Relaxed structures: In2AlN2As

In In2AlN2As, one In atom in 10 was replaced by Ge, Sn or Hg. All runs used one cell of 30 atoms, in which the atoms and the lattice relaxed.

In2AlN2As (Imm2), relaxed in r2SCAN:
{"group": "Imm2", "cell": {"a": 3.687, "b": 10.59, "c": 5.292}, "sites": [["Al", "2b", 0, 0.5, 0.0725], ["As", "2a", 0, 0, 0.2811], ["In", "4d", 0, 0.186, 0.9623], ["N", "4d", 0, 0.3418, 0.2358]]}

In2AlN2As (Imm2), relaxed in r2SCAN+SOC:
{"group": "Imm2", "cell": {"a": 3.687, "b": 10.589, "c": 5.29}, "sites": [["Al", "2b", 0, 0.5, 0.0725], ["As", "2a", 0, 0, 0.281], ["In", "4d", 0, 0.1859, 0.9624], ["N", "4d", 0, 0.3418, 0.2358]]}

In2AlN2As (Imm2), relaxed in HSE06:
{"group": "Imm2", "cell": {"a": 3.677, "b": 10.564, "c": 5.286}, "sites": [["Al", "2b", 0, 0.5, 0.0737], ["As", "2a", 0, 0, 0.2805], ["In", "4d", 0, 0.1862, 0.9618], ["N", "4d", 0, 0.3411, 0.2361]]}

Ge substituting for In in In2AlN2As (Imm2), 1 in 10, relaxed in r2SCAN:
30
Lattice="5.5381 -5.2953 2.6435 -5.5353 -5.2664 -2.5914 7.3821 0.0241 -5.2347" pbc="T T T"
As 3.616 -5.323 -6.729
In 3.72 -3.329 -5.063
In 3.703 -7.252 -4.981
In 7.423 -7.241 -4.996
In 7.337 -3.288 -5.028
N 9.465 -6.966 -3.95
N 9.215 -3.601 -3.862
N 1.855 -6.953 -3.809
N 5.565 -6.948 -3.808
N 1.893 -3.605 -3.813
N 5.511 -3.612 -3.817
Al 1.864 -5.283 -2.96
Al 5.557 -5.279 -2.954
Al 9.296 -5.286 -3.033
Al -1.858 -5.217 -2.909
In 1.855 -8.584 -2.356
In 1.817 -1.939 -2.402
In 5.527 -1.944 -2.394
In 5.567 -8.551 -2.316
As 7.444 -5.299 -1.479
As 0.017 -5.289 -1.438
As 3.708 -5.34 -1.379
As 11.05 -5.251 -1.405
N -0.244 -1.68 -1.353
N -0.007 -8.894 -1.213
N 3.671 -1.617 -1.225
N 3.697 -8.719 -0.998
Ge 3.692 -7.196 0.198
In 3.676 -3.273 0.211
Al 5.443 -5.302 2.216

Ge substituting for In in In2AlN2As (Imm2), 1 in 10, relaxed in PBEsol:
30
Lattice="5.5219 -5.2873 2.6361 -5.5194 -5.2604 -2.5878 7.3605 0.0224 -5.2232" pbc="T T T"
As 3.605 -5.321 -6.708
In 3.707 -3.322 -5.053
In 3.694 -7.25 -4.967
In 7.404 -7.236 -4.984
In 7.316 -3.28 -5.016
N 9.431 -6.968 -3.943
N 9.185 -3.589 -3.859
N 1.85 -6.953 -3.807
N 5.552 -6.947 -3.805
N 1.888 -3.591 -3.81
N 5.493 -3.599 -3.815
Al 1.859 -5.276 -2.963
Al 5.542 -5.271 -2.954
Al 9.267 -5.282 -3.035
Al -1.853 -5.214 -2.912
In 1.852 -8.57 -2.351
In 1.808 -1.939 -2.393
In 5.51 -1.946 -2.388
In 5.549 -8.537 -2.309
As 7.422 -5.29 -1.47
As 0.018 -5.282 -1.431
As 3.697 -5.329 -1.373
As 11.016 -5.241 -1.397
N -0.238 -1.687 -1.35
N -0.005 -8.875 -1.216
N 3.658 -1.626 -1.226
N 3.687 -8.707 -1.009
Ge 3.681 -7.19 0.194
In 3.666 -3.264 0.215
Al 5.428 -5.295 2.206

Ge substituting for In in In2AlN2As (Imm2), 1 in 10, relaxed in HSE06:
30
Lattice="5.5226 -5.2833 2.64 -5.5203 -5.2558 -2.5896 7.3621 0.0235 -5.2301" pbc="T T T"
As 3.606 -5.313 -6.721
In 3.711 -3.321 -5.055
In 3.692 -7.239 -4.973
In 7.401 -7.227 -4.989
In 7.317 -3.281 -5.022
N 9.438 -6.96 -3.947
N 9.189 -3.584 -3.861
N 1.85 -6.945 -3.806
N 5.549 -6.94 -3.806
N 1.888 -3.589 -3.811
N 5.496 -3.597 -3.815
Al 1.86 -5.271 -2.966
Al 5.542 -5.268 -2.959
Al 9.27 -5.274 -3.041
Al -1.853 -5.209 -2.916
In 1.849 -8.563 -2.351
In 1.813 -1.935 -2.398
In 5.513 -1.941 -2.389
In 5.551 -8.532 -2.313
As 7.423 -5.286 -1.476
As 0.017 -5.278 -1.435
As 3.698 -5.33 -1.373
As 11.019 -5.239 -1.404
N -0.24 -1.685 -1.352
N -0.008 -8.866 -1.213
N 3.661 -1.625 -1.226
N 3.686 -8.696 -1.003
Ge 3.682 -7.185 0.201
In 3.665 -3.265 0.214
Al 5.428 -5.29 2.204

Sn substituting for In in In2AlN2As (Imm2), 1 in 10, relaxed in r2SCAN:
30
Lattice="5.5646 -5.3076 2.6471 -5.5647 -5.3031 -2.638 7.4193 0.0046 -5.2844" pbc="T T T"
As 3.695 -5.326 -6.785
In 3.704 -7.282 -5.065
In 7.409 -7.273 -5.081
In 3.724 -3.355 -5.086
In 7.411 -3.334 -5.072
N 1.854 -6.989 -3.878
N 5.561 -6.987 -3.878
N 9.322 -6.986 -3.915
N 1.876 -3.635 -3.881
N 5.562 -3.635 -3.876
N 9.269 -3.623 -3.887
Al -1.856 -5.297 -3.004
Al 1.845 -5.314 -3.028
Al 5.582 -5.313 -3.024
Al 9.286 -5.297 -3.026
In 1.832 -8.645 -2.441
In 5.593 -8.638 -2.432
In 1.87 -1.977 -2.44
In 5.565 -1.974 -2.436
As 0.004 -5.302 -1.486
As 3.712 -5.277 -1.484
As 7.433 -5.322 -1.494
As 11.122 -5.308 -1.478
N -0.047 -1.677 -1.277
N -0.011 -8.931 -1.241
N 3.706 -8.883 -1.193
N 3.714 -1.664 -1.244
Sn 3.71 -7.249 0.194
In 3.699 -3.298 0.224
Al 5.546 -5.298 2.262

Sn substituting for In in In2AlN2As (Imm2), 1 in 10, relaxed in PBEsol:
30
Lattice="5.5492 -5.2988 2.64 -5.5496 -5.2954 -2.6325 7.399 0.004 -5.2719" pbc="T T T"
As 3.685 -5.32 -6.763
In 7.391 -7.265 -5.067
In 3.713 -3.347 -5.073
In 7.39 -3.324 -5.056
In 3.695 -7.276 -5.05
N 1.848 -6.989 -3.874
N 5.547 -6.985 -3.874
N 9.295 -6.984 -3.908
N 1.871 -3.621 -3.876
N 5.546 -3.622 -3.871
N 9.242 -3.609 -3.881
Al -1.851 -5.289 -3.004
Al 1.838 -5.307 -3.028
Al 5.568 -5.306 -3.024
Al 9.259 -5.29 -3.025
In 1.828 -8.63 -2.434
In 5.577 -8.622 -2.425
In 1.863 -1.98 -2.43
In 5.548 -1.977 -2.427
As 0.004 -5.292 -1.476
As 3.702 -5.26 -1.479
As 7.412 -5.316 -1.483
As 11.091 -5.301 -1.468
N -0.047 -1.683 -1.275
N -0.01 -8.908 -1.242
N 3.697 -8.864 -1.199
N 3.702 -1.671 -1.244
Sn 3.701 -7.237 0.19
In 3.689 -3.287 0.23
Al 5.531 -5.289 2.252

Sn substituting for In in In2AlN2As (Imm2), 1 in 10, relaxed in HSE06:
30
Lattice="5.5494 -5.2951 2.645 -5.5495 -5.2904 -2.6354 7.3989 0.0048 -5.2797" pbc="T T T"
As 3.683 -5.314 -6.776
In 3.694 -7.267 -5.056
In 7.389 -7.257 -5.072
In 3.715 -3.346 -5.078
In 7.39 -3.324 -5.064
N 1.848 -6.981 -3.875
N 5.545 -6.978 -3.875
N 9.302 -6.979 -3.915
N 1.872 -3.618 -3.878
N 5.548 -3.619 -3.873
N 9.243 -3.607 -3.885
Al -1.852 -5.284 -3.008
Al 1.84 -5.301 -3.033
Al 5.567 -5.3 -3.028
Al 9.261 -5.285 -3.033
In 1.827 -8.623 -2.434
In 5.578 -8.616 -2.425
In 1.864 -1.973 -2.434
In 5.55 -1.971 -2.43
As 0.004 -5.289 -1.481
As 3.702 -5.265 -1.478
As 7.414 -5.31 -1.489
As 11.091 -5.296 -1.473
N -0.052 -1.682 -1.28
N -0.012 -8.902 -1.241
N 3.696 -8.851 -1.188
N 3.704 -1.668 -1.244
Sn 3.701 -7.232 0.197
In 3.688 -3.288 0.228
Al 5.529 -5.286 2.252

Hg substituting for In in In2AlN2As (Imm2), 1 in 10, relaxed in r2SCAN:
30
Lattice="5.4215 -5.303 2.6922 -5.4205 -5.3108 -2.7102 7.2276 -0.0097 -5.4016" pbc="T T T"
As 3.651 -5.298 -6.887
In 3.605 -7.303 -5.229
In 7.218 -7.309 -5.207
In 3.615 -3.311 -5.211
In 7.237 -3.327 -5.225
N 1.806 -6.984 -3.986
N 5.393 -6.988 -3.989
N 1.796 -3.629 -3.983
N 5.432 -3.629 -3.986
N 9.04 -3.642 -3.966
N 8.903 -6.975 -3.901
Al -1.796 -5.325 -3.164
Al 5.404 -5.309 -3.152
Al 1.808 -5.303 -3.148
Al 9.011 -5.308 -3.11
In 1.812 -8.613 -2.499
In 5.406 -8.621 -2.516
In 1.821 -1.995 -2.51
In 5.428 -1.998 -2.512
As 0.002 -5.317 -1.501
As 3.603 -5.316 -1.514
As 7.183 -5.286 -1.485
As 10.855 -5.311 -1.508
N 3.613 -9.023 -1.381
N -0.003 -8.937 -1.275
N 3.64 -1.703 -1.269
N 0.139 -1.671 -1.197
Hg 3.618 -7.274 0.204
In 3.616 -3.348 0.187
Al 5.449 -5.304 2.277

Hg substituting for In in In2AlN2As (Imm2), 1 in 10, relaxed in PBEsol:
30
Lattice="5.3945 -5.298 2.6912 -5.3934 -5.3027 -2.7032 7.1916 -0.0066 -5.3938" pbc="T T T"
As 3.627 -5.29 -6.867
In 3.587 -7.298 -5.218
In 7.181 -7.304 -5.195
In 3.597 -3.301 -5.201
In 7.202 -3.316 -5.215
N 1.799 -6.981 -3.979
N 5.367 -6.985 -3.982
N 1.787 -3.612 -3.977
N 5.406 -3.613 -3.982
N 8.997 -3.629 -3.964
N 8.87 -6.975 -3.902
Al -1.787 -5.312 -3.158
Al 5.373 -5.299 -3.151
Al 1.805 -5.293 -3.147
Al 8.969 -5.301 -3.113
In 1.802 -8.593 -2.488
In 5.379 -8.599 -2.503
In 1.813 -1.993 -2.505
In 5.401 -1.998 -2.506
As 0.008 -5.312 -1.487
As 3.587 -5.324 -1.493
As 7.148 -5.278 -1.474
As 10.798 -5.3 -1.49
N 3.595 -8.989 -1.361
N -0.005 -8.918 -1.273
N 3.621 -1.703 -1.269
N 0.126 -1.678 -1.206
Hg 3.598 -7.28 0.222
In 3.598 -3.34 0.182
Al 5.415 -5.3 2.267

Hg substituting for In in In2AlN2As (Imm2), 1 in 10, relaxed in r2SCAN+SOC:
30
Lattice="5.4204 -5.3026 2.6911 -5.4193 -5.3098 -2.7078 7.2261 -0.009 -5.3982" pbc="T T T"
As 3.647 -5.298 -6.882
In 3.605 -7.302 -5.225
In 7.217 -7.308 -5.203
In 3.616 -3.311 -5.209
In 7.234 -3.326 -5.222
N 1.806 -6.983 -3.983
N 5.393 -6.988 -3.985
N 1.797 -3.628 -3.98
N 5.431 -3.628 -3.983
N 9.037 -3.641 -3.964
N 8.906 -6.975 -3.901
Al -1.796 -5.322 -3.158
Al 1.81 -5.302 -3.145
Al 5.403 -5.309 -3.148
Al 9.011 -5.308 -3.11
In 1.812 -8.612 -2.495
In 5.405 -8.619 -2.511
In 1.82 -1.994 -2.508
In 5.426 -1.997 -2.51
As 0.005 -5.317 -1.499
As 3.603 -5.317 -1.509
As 7.184 -5.286 -1.484
As 10.852 -5.309 -1.505
N 3.613 -9.018 -1.375
N -0.003 -8.936 -1.273
N 3.638 -1.701 -1.268
N 0.134 -1.672 -1.2
Hg 3.617 -7.268 0.202
In 3.614 -3.347 0.186
Al 5.444 -5.305 2.275

Hg substituting for In in In2AlN2As (Imm2), 1 in 10, relaxed in HSE06:
30
Lattice="5.4071 -5.2882 2.6905 -5.4059 -5.295 -2.7069 7.2082 -0.009 -5.3968" pbc="T T T"
As 3.638 -5.283 -6.875
In 3.596 -7.285 -5.22
In 7.199 -7.291 -5.197
In 3.605 -3.297 -5.203
In 7.219 -3.312 -5.216
N 1.802 -6.971 -3.984
N 5.379 -6.975 -3.986
N 1.791 -3.61 -3.981
N 5.418 -3.61 -3.985
N 9.016 -3.624 -3.964
N 8.885 -6.962 -3.903
Al -1.79 -5.306 -3.164
Al 1.807 -5.287 -3.155
Al 5.387 -5.293 -3.156
Al 8.986 -5.295 -3.116
In 1.807 -8.587 -2.492
In 5.391 -8.593 -2.508
In 1.816 -1.991 -2.502
In 5.413 -1.995 -2.506
As 0.01 -5.302 -1.494
As 3.593 -5.302 -1.507
As 7.163 -5.272 -1.481
As 10.824 -5.295 -1.502
N 3.604 -8.986 -1.374
N -0.003 -8.904 -1.274
N 3.631 -1.702 -1.268
N 0.132 -1.674 -1.202
Hg 3.607 -7.258 0.21
In 3.607 -3.334 0.189
Al 5.433 -5.291 2.267
